Computed properties of Cu3Co5 (Pmm2)

This crystal was derived from Fe3Co5 (Pm; itself made from MnFe3 by substitution) by replacing Fe by Cu.

The geometry is from PBE (VASP, 500 eV cutoff) under symmetry constraints. Single-point runs followed with revTPSS (VASP).

Computing times, on virtual CPUs of a shared server
Method | k-points | One run
PBE (VASP) | 9×13×5 | 2.6 min on 8 CPUs
revTPSS (VASP) | 9×13×5 | 64 min on 8 CPUs
One run is the wall time to compute the 8-atom cell from scratch, at fixed geometry with those k-points, plus any analysis of its bands, orbitals and charges, which differs between methods.

The cell's proportions changed by 24% as it relaxed. The density of states is a broadened average over interpolated bands, and can be 20% or more from the value at the Fermi level itself. The spins were started parallel, and another order may lie lower.

The crystal is orthorhombic (Pmm2). Its primitive cell in POSCAR format:
Cu3Co5
1.0
4.1317 0 0.0001
0 2.4863 0
-0.0002 0 8.7962
Cu Co
3 5
Direct
0.25 0 0.4537
0.25 0.5 0.708
0.75 0 0.2941
0.25 0 0.9586
0.25 0.5 0.1948
0.75 0.5 0.0412
0.75 0.5 0.5511
0.75 0 0.7985

Method | Formation energy (eV/atom) | Spin moment per atom (μB) | Volume per atom (Å³) | Density of states at E_F (states/eV per atom)
PBE | 0.123 | 1.00 | 11.30 | 0.93
revTPSS | n/a | 1.05 | n/a | 0.78

It has no band gap in PBE, and the states at the Fermi level are mainly Co d. The machine-learned potential SevenNet-l3i5 has no result, as it relaxes the parent to another structure.

In PBE it is unstable against its elements.